Computed properties of SnSi5C6 (R3)

The starting structure is that of SiC (P6_3mc), with 1/6 of the Si replaced by Sn in one ordered arrangement.

VASP relaxed the cell in PBEsol, with PBE PAW potentials (C, Si, Sn_d), a 520 eV cutoff, Gaussian smearing of 0.02 eV. That geometry also served for the hybrid HSE06@PBE (GPAW). A copy was also relaxed with the machine-learned potential MACE-MPA-0.

Computing times, on virtual CPUs of a shared server
Method | k-points | One run
PBEsol (VASP) | 6×6×6 | not given
revTPSS (VASP) | 6×6×6 | not given
HSE06@PBE (GPAW) | 3×3×3 | 74 s on 2 CPUs
MACE-MPA-0 | n/a | under 1 s on 1 CPU
One run is the wall time to compute the 12-atom cell from scratch, at fixed geometry with those k-points, plus any analysis of its bands, orbitals and charges, which differs between methods.

The formation energy's elemental references include diamond-cubic C. In PBEsol, the conduction edge lies off the points of symmetry and was only roughly located, which at times puts the electron mass 10% or more off.

The crystal is trigonal (R3). Its primitive cell in extended XYZ format, in Å:
12
Lattice="-2.7329 1.5778 -5.1769 2.7329 1.5778 -5.1769 0 -3.1556 -5.1769" pbc="T T T"
C 0 0 -0.7
C -1.018 -1.728 -8.456
C 0 0 -10.959
C 2.005 -0.018 -8.456
C 0 0 -5.67
C -0.987 1.745 -8.456
Si 0 0 -2.631
Si -0.878 -1.598 -5.169
Si 0 0 -12.923
Si 1.823 0.038 -5.169
Si -0.944 1.559 -5.169
Sn 0 0 -7.779

Band gap (eV): PBEsol gives 2.22, HSE06@PBE gives 3.26
Formation energy (eV/atom): PBEsol gives −0.051, MACE-MPA-0 gives −0.046
Volume per atom (Å³): PBEsol gives 11.16, MACE-MPA-0 gives 11.43
Bulk modulus (GPa): MACE-MPA-0 gives 191
Harmonic-mean electron mass (m_e): PBEsol gives 0.383
Harmonic-mean hole mass (m_e): PBEsol gives 0.64

In PBEsol the gap is indirect; the valence edge is mainly C p; the conduction edge is mainly Si p and C p. The tight-binding model GFN1-xTB disagrees on the harmonic-mean electron mass, giving 0.622 m_e.

At 0 K, MACE-MPA-0 finds no imaginary vibration at the zone centre.